Relaxed structures: HfTa2Nb2C5

In HfTa2Nb2C5, every C atom was replaced by Si or Ge. Each began in the structure of HfTa2Nb2C5, and the atoms and the lattice relaxed within its symmetry.

HfTa2Nb2C5 (R3m), relaxed in PBE:
{"group": "R3m", "cell": {"a": 3.193, "c": 39.022}, "sites": [["C", "3a", 0, 0, 0.1005], ["C", "3a", 0, 0, 0.3015], ["C", "3a", 0, 0, 0.4991], ["C", "3a", 0, 0, 0.7009], ["C", "3a", 0, 0, 0.8981], ["Hf", "3a", 0, 0, 0.6], ["Nb", "3a", 0, 0, 0.0016], ["Nb", "3a", 0, 0, 0.3998], ["Ta", "3a", 0, 0, 0.1985], ["Ta", "3a", 0, 0, 0.8]]}

HfTa2Nb2Si5 (R3m), unstable to distortion according to a learned potential, relaxed in PBE:
{"group": "R3m", "cell": {"a": 3.669, "c": 45.002}, "sites": [["Hf", "3a", 0, 0, 0.3999], ["Nb", "3a", 0, 0, 0.6006], ["Nb", "3a", 0, 0, 0.9971], ["Si", "3a", 0, 0, 0.1026], ["Si", "3a", 0, 0, 0.2986], ["Si", "3a", 0, 0, 0.5014], ["Si", "3a", 0, 0, 0.6974], ["Si", "3a", 0, 0, 0.8999], ["Ta", "3a", 0, 0, 0.1996], ["Ta", "3a", 0, 0, 0.8029]]}

HfTa2Nb2Ge5 (R3m), unstable to distortion according to a learned potential, relaxed in PBE:
{"group": "R3m", "cell": {"a": 3.747, "c": 45.825}, "sites": [["Ge", "3a", 0, 0, 0.1023], ["Ge", "3a", 0, 0, 0.2989], ["Ge", "3a", 0, 0, 0.5012], ["Ge", "3a", 0, 0, 0.6978], ["Ge", "3a", 0, 0, 0.8998], ["Hf", "3a", 0, 0, 0.3999], ["Nb", "3a", 0, 0, 0.6011], ["Nb", "3a", 0, 0, 0.9973], ["Ta", "3a", 0, 0, 0.199], ["Ta", "3a", 0, 0, 0.8027]]}
